Relaxed structures: KAuHgS2

In KAuHgS2, one Au atom in 6 was replaced by Mg, Cd or Pb. All runs used one cell of 30 atoms, in which the atoms and the lattice relaxed.

KAuHgS2 (P-1), relaxed in PBEsol:
{"group": "P-1", "cell": {"a": 5.468, "b": 6.706, "c": 7.312, "alpha": 74.84, "beta": 89.97, "gamma": 90.0}, "sites": [["Au", "1e", 0.5, 0.5, 0], ["Au", "1h", 0.5, 0.5, 0.5], ["Hg", "2i", 0.0121, 0.4992, 0.2502], ["K", "2i", 0.2981, 0.9999, 0.7499], ["S", "2i", 0.1922, 0.7407, 0.4488], ["S", "2i", 0.1922, 0.2593, 0.0503]]}

KAuHgS2 (P-1), relaxed in r2SCAN:
{"group": "P-1", "cell": {"a": 5.537, "b": 6.781, "c": 7.377, "alpha": 105.01, "beta": 90.02, "gamma": 90.0}, "sites": [["Au", "1e", 0.5, 0.5, 0], ["Au", "1h", 0.5, 0.5, 0.5], ["Hg", "2i", 0.0071, 0.4996, 0.7499], ["K", "2i", 0.2974, 0.9999, 0.25], ["S", "2i", 0.1939, 0.2609, 0.9499], ["S", "2i", 0.1939, 0.739, 0.5505]]}

KAuHgS2 (P-1), relaxed in HSE06:
{"group": "P-1", "cell": {"a": 5.744, "b": 6.79, "c": 7.343, "alpha": 75.75, "beta": 89.99, "gamma": 90.0}, "sites": [["Au", "1e", 0.5, 0.5, 0], ["Au", "1h", 0.5, 0.5, 0.5], ["Hg", "2i", 0.0039, 0.5, 0.75], ["K", "2i", 0.292, 0, 0.25], ["S", "2i", 0.1959, 0.7286, 0.9522], ["S", "2i", 0.1959, 0.2714, 0.5478]]}

Mg substituting for Au in KAuHgS2 (P-1), 1 in 6, relaxed in PBEsol:
{"group": "P-1", "cell": {"a": 8.836, "b": 9.008, "c": 10.428, "alpha": 79.92, "beta": 81.87, "gamma": 80.17}, "sites": [["Au", "1f", 0.5, 0, 0.5], ["Au", "2i", 0.1326, 0.6651, 0.7992], ["Au", "2i", 0.2672, 0.2851, 0.7232], ["Hg", "2i", 0.1587, 0.3194, 0.0244], ["Hg", "2i", 0.2589, 0.9472, 0.764], ["Hg", "2i", 0.3884, 0.6581, 0.5596], ["K", "2i", 0.1607, 0.5116, 0.3397], ["K", "2i", 0.17, 0.0011, 0.36], ["K", "2i", 0.4645, 0.7535, 0.0282], ["Mg", "1a", 0, 0, 0], ["S", "2i", 0.0481, 0.1679, 0.7643], ["S", "2i", 0.0926, 0.7203, 0.5805], ["S", "2i", 0.1865, 0.5824, 0.0132], ["S", "2i", 0.2414, 0.05, 0.0572], ["S", "2i", 0.4791, 0.1792, 0.3159], ["S", "2i", 0.496, 0.3828, 0.6738]]}

Mg substituting for Au in KAuHgS2 (P-1), 1 in 6, relaxed in r2SCAN:
{"group": "P-1", "cell": {"a": 8.793, "b": 9.107, "c": 10.912, "alpha": 76.82, "beta": 83.3, "gamma": 78.25}, "sites": [["Au", "1f", 0.5, 0, 0.5], ["Au", "2i", 0.1382, 0.6525, 0.8044], ["Au", "2i", 0.282, 0.2673, 0.715], ["Hg", "2i", 0.1632, 0.3155, 0.0476], ["Hg", "2i", 0.2688, 0.9304, 0.7599], ["Hg", "2i", 0.3882, 0.6418, 0.5731], ["K", "2i", 0.161, 0.5131, 0.3418], ["K", "2i", 0.1744, 0.9869, 0.3609], ["K", "2i", 0.4685, 0.7492, 0.0401], ["Mg", "1a", 0, 0, 0], ["S", "2i", 0.0592, 0.1589, 0.7647], ["S", "2i", 0.0902, 0.7155, 0.5918], ["S", "2i", 0.1981, 0.5763, 0.0149], ["S", "2i", 0.2361, 0.0461, 0.0687], ["S", "2i", 0.4678, 0.1935, 0.3222], ["S", "2i", 0.4861, 0.6422, 0.3352]]}

Cd substituting for Au in KAuHgS2 (P-1), 1 in 6, relaxed in PBEsol:
30
Lattice="7.0717 5.1388 -0.0921 2.2668 -5.3622 -7.2841 -4.9433 5.0766 -6.8126" pbc="T T T"
Hg 0.1 0.003 -12.371
K 3.793 3.304 -12.32
S -1.725 1.014 -10.878
S 1.24 -1.238 -10.333
S 1.555 4.024 -10.279
Cd -0.21 2.471 -9.611
K 3.102 1.387 -8.959
Hg -0.864 -0.664 -8.902
K 2.649 6.547 -8.749
Hg -1.104 5.033 -8.579
S 4.046 -1.138 -7.46
Au 5.696 -2.732 -7.374
S 0.439 1.202 -7.371
S 4.347 3.924 -7.356
S 7.496 0.609 -7.058
Au 5.845 2.204 -7.006
Au -1.445 2.546 -7.043
S -3.254 3.995 -6.968
S 0.057 6.067 -6.55
K 1.582 -1.596 -5.534
Hg 5.203 -0.376 -5.416
Hg 5.281 5.529 -5.418
K 1.593 3.505 -5.341
S 2.994 0.855 -3.929
Au 4.651 2.444 -3.815
S 2.897 5.929 -3.789
Au 4.503 7.597 -3.568
S 6.248 4.066 -3.528
K 0.501 1.469 -1.763
Hg 4.232 5.033 -1.848
